Orthorhombic TiTa2NbO8 from first principles

TiTa2NbO8 was modelled from TiV2NbO8 (C222; itself made from TiO2 by substitution) by replacing V by Ta.

How was it computed?
Structure relaxed by r2SCAN in the program VASP. Relaxed separately: the machine-learned potential SevenNet-l3i5 and SOGGA (VASP).

Computing times, on virtual CPUs of a shared AMD EPYC server
Method | k-points | One run
r2SCAN (VASP) | 7×7×6 | not given
r2SCAN (GPAW) | 7×7×6 | 10 min on 8 CPUs
SOGGA (VASP) | 7×7×6 | not given
TPSS (VASP) | 7×7×6 | not given
SevenNet-l3i5 | n/a | 1.1 s on 1 CPU
PBEsol+DMFT (w2dynamics) | 8×8×6 | not given
One run is the wall time to compute the 12-atom cell from scratch, at fixed geometry with those k-points, plus any analysis of its bands, orbitals and charges, which differs between methods. DMFT's k-points and times are for primitive cells, which can have fewer atoms, and one run covers its bands and all the iterations of its loop.

A machine-learned potential finds that this structure, once disturbed, distorts and gains at least 32 meV per atom. SOGGA is a GGA for solids, which keeps the gradient expansion to second order. The density of states is a broadened average over interpolated bands, and can be 20% or more from the value at the Fermi level itself.

Where are the atoms?
The crystal is orthorhombic (C222). Its primitive cell in fractional coordinates:
a, b, c = 5.262, 5.262, 5.644 Å; α, β, γ = 90°, 90°, 115.22°
O 0.7434 0.2566 0.5
O 0.2319 0.2632 0.7556
O 0.2566 0.7434 0.5
O 0.7681 0.7368 0.7556
O 0.2331 0.7669 0
O 0.7368 0.7681 0.2444
O 0.7669 0.2331 0
O 0.2632 0.2319 0.2444
Ti 0 0 0
Ta 0 0.5 0.7493
Ta 0.5 0 0.2507
Nb 0.5 0.5 0.5

What does the calculation predict?
Property | Method and value
Formation energy (eV/atom) | r2SCAN gives −2.928
Volume per atom (Å³) | r2SCAN gives 11.78, SevenNet-l3i5 gives 12.65, SOGGA gives 11.50
Density of states within 0.4 eV of E_F (states/eV per atom) | r2SCAN gives 0.38, SOGGA gives 0.35

It has no band gap in r2SCAN, and the states at the Fermi level are mainly Nb d and Ta d. Dynamical mean-field theory (PBEsol+DMFT in w2dynamics; U = 3.1 eV and J = 0.48 eV on Nb d; U = 4.6 eV and J = 0.57 eV on Ti d; a static U of 8 eV on O p) describes the paramagnet at 600 K. Such results depend on U and J, and some true Mott insulators stay metals. The paramagnet is a Fermi liquid. It has a mass enhancement of 1.2 and no large unscreened d moment.

What is known of its stability?
At 0 K, SevenNet-l3i5 finds it unstable, with imaginary vibration at the zone centre (down to 167i cm⁻¹).